Relaxed structures: GeSiC3

In GeSiC3, every Ge atom was replaced by Sn or Pb. Each began in the structure of GeSiC3, and the atoms and the lattice relaxed within its symmetry.

GeSiC3 (R3m), unstable to distortion according to a learned potential, relaxed in rev-vdW-DF2 (VASP):
{"group": "R3m", "cell": {"a": 2.858, "c": 44.818}, "sites": [["C", "3a", 0, 0, 0.025], ["C", "3a", 0, 0, 0.1393], ["C", "3a", 0, 0, 0.3692], ["C", "3a", 0, 0, 0.4035], ["C", "3a", 0, 0, 0.5353], ["C", "3a", 0, 0, 0.7482], ["Ge", "3a", 0, 0, 0.183], ["Ge", "3a", 0, 0, 0.9788], ["Si", "3a", 0, 0, 0.5772], ["Si", "3a", 0, 0, 0.7904]]}

SnSiC3 (R3m), unstable to distortion according to a learned potential, relaxed in r2SCAN+rVV10 (VASP):
{"group": "R3m", "cell": {"a": 2.967, "c": 46.973}, "sites": [["C", "3a", 0, 0, 0.2519], ["C", "3a", 0, 0, 0.4616], ["C", "3a", 0, 0, 0.5963], ["C", "3a", 0, 0, 0.6285], ["C", "3a", 0, 0, 0.8651], ["C", "3a", 0, 0, 0.9724], ["Si", "3a", 0, 0, 0.2119], ["Si", "3a", 0, 0, 0.423], ["Sn", "3a", 0, 0, 0.0207], ["Sn", "3a", 0, 0, 0.8186]]}

SnSiC3 (R3m), unstable to distortion according to a learned potential, relaxed in rev-vdW-DF2 (VASP):
{"group": "R3m", "cell": {"a": 2.968, "c": 47.109}, "sites": [["C", "3a", 0, 0, 0.0275], ["C", "3a", 0, 0, 0.1347], ["C", "3a", 0, 0, 0.3712], ["C", "3a", 0, 0, 0.4034], ["C", "3a", 0, 0, 0.5392], ["C", "3a", 0, 0, 0.7477], ["Si", "3a", 0, 0, 0.5781], ["Si", "3a", 0, 0, 0.7878], ["Sn", "3a", 0, 0, 0.1815], ["Sn", "3a", 0, 0, 0.9789]]}

PbSiC3 (R3m), unstable to distortion according to a learned potential, relaxed in rev-vdW-DF2 (VASP):
{"group": "R3m", "cell": {"a": 2.905, "c": 51.717}, "sites": [["C", "3a", 0, 0, 0.0297], ["C", "3a", 0, 0, 0.1272], ["C", "3a", 0, 0, 0.372], ["C", "3a", 0, 0, 0.4019], ["C", "3a", 0, 0, 0.5493], ["C", "3a", 0, 0, 0.7448], ["Pb", "3a", 0, 0, 0.1748], ["Pb", "3a", 0, 0, 0.9833], ["Si", "3a", 0, 0, 0.585], ["Si", "3a", 0, 0, 0.7821]]}

PbSiC3 (R3m), held on the lattice of GeSiC3, relaxed in r2SCAN+rVV10 (VASP):
{"group": "R3m", "cell": {"a": 2.85, "c": 44.698}, "sites": [["C", "3a", 0, 0, 0.0259], ["C", "3a", 0, 0, 0.1334], ["C", "3a", 0, 0, 0.3688], ["C", "3a", 0, 0, 0.4021], ["C", "3a", 0, 0, 0.5455], ["C", "3a", 0, 0, 0.7459], ["Pb", "3a", 0, 0, 0.1823], ["Pb", "3a", 0, 0, 0.9753], ["Si", "3a", 0, 0, 0.5844], ["Si", "3a", 0, 0, 0.7865]]}

PbSiC3 (R3m), held on the lattice of GeSiC3, relaxed in rev-vdW-DF2 (VASP):
{"group": "R3m", "cell": {"a": 2.859, "c": 44.809}, "sites": [["C", "3a", 0, 0, 0.2544], ["C", "3a", 0, 0, 0.454], ["C", "3a", 0, 0, 0.598], ["C", "3a", 0, 0, 0.6314], ["C", "3a", 0, 0, 0.8669], ["C", "3a", 0, 0, 0.9741], ["Pb", "3a", 0, 0, 0.0247], ["Pb", "3a", 0, 0, 0.8178], ["Si", "3a", 0, 0, 0.2137], ["Si", "3a", 0, 0, 0.4151]]}
